Crystal record: Sr2TeSeO6 (Pm)

This crystal was built from Ba2TeSeO6 (Pm; itself made from BaTeO3 by substitution) by replacing Ba by Sr.

Method
VASP relaxed the cell in PBEsol, with PBE PAW potentials (O, Se, Sr_sv, Te), a 520 eV cutoff, Gaussian smearing of 0.02 eV. That geometry also served for the hybrid PBE0@PBE (GPAW). A copy was also relaxed with the machine-learned potential SevenNet-l3i5.

Computing times, on virtual CPUs of a shared server
Method | k-points | One run
PBEsol (VASP) | 6×5×4 | not given
r2SCAN (VASP) | 6×5×4 | not given
PBE0@PBE (GPAW) | 3×3×2 | 2.1 min on 2 CPUs
SevenNet-l3i5 | n/a | 1 s on 1 CPU
One run is the wall time to compute the 10-atom cell from scratch, at fixed geometry with those k-points, plus any analysis of its bands, orbitals and charges, which differs between methods.

A machine-learned potential finds that this structure, once disturbed, distorts and gains at least 9 meV per atom. The PBE0@PBE k-mesh misses a band edge, which was reached by a step of 0.62 eV along the PBEsol bands. Spin-orbit coupling is left out of the properties listed below, though the crystal holds Te.

Structure
The crystal is monoclinic (Pm). Its primitive cell in POSCAR format:
Sr2TeSeO6
1.0
4.3564 0 -0.0155
0 5.6405 0
-1.9108 0 6.3996
O Se Te Sr
6 1 1 2
Direct
0.1822 0.2473 0.3345
0.829 0.7359 0.6738
0.829 0.2641 0.6738
0.1822 0.7527 0.3345
0.6223 0 0.1023
0.3428 0.5 0.9037
0.9341 0.5 0.8459
0.0755 0 0.1371
0.6629 0.5 0.3129
0.34 0 0.6813

Sr has 7 O at 2.57 to 2.72 Å; Te has 4 O at 1.88 to 2.46 Å; Se has 3 O at 1.71 to 1.73 Å.

Properties
Band gap (eV): PBEsol gives 2.61, PBE0@PBE gives 4.59
Formation energy (eV/atom): PBEsol gives −1.999, SevenNet-l3i5 gives −1.919
Volume per atom (Å³): PBEsol gives 15.71, SevenNet-l3i5 gives 16.60
Harmonic-mean hole mass (m_e): PBEsol gives 0.83

In PBEsol the gap is indirect; the valence edge is mainly O p.

Stability
At 0 K, SevenNet-l3i5 finds a vibration that is very soft or unstable.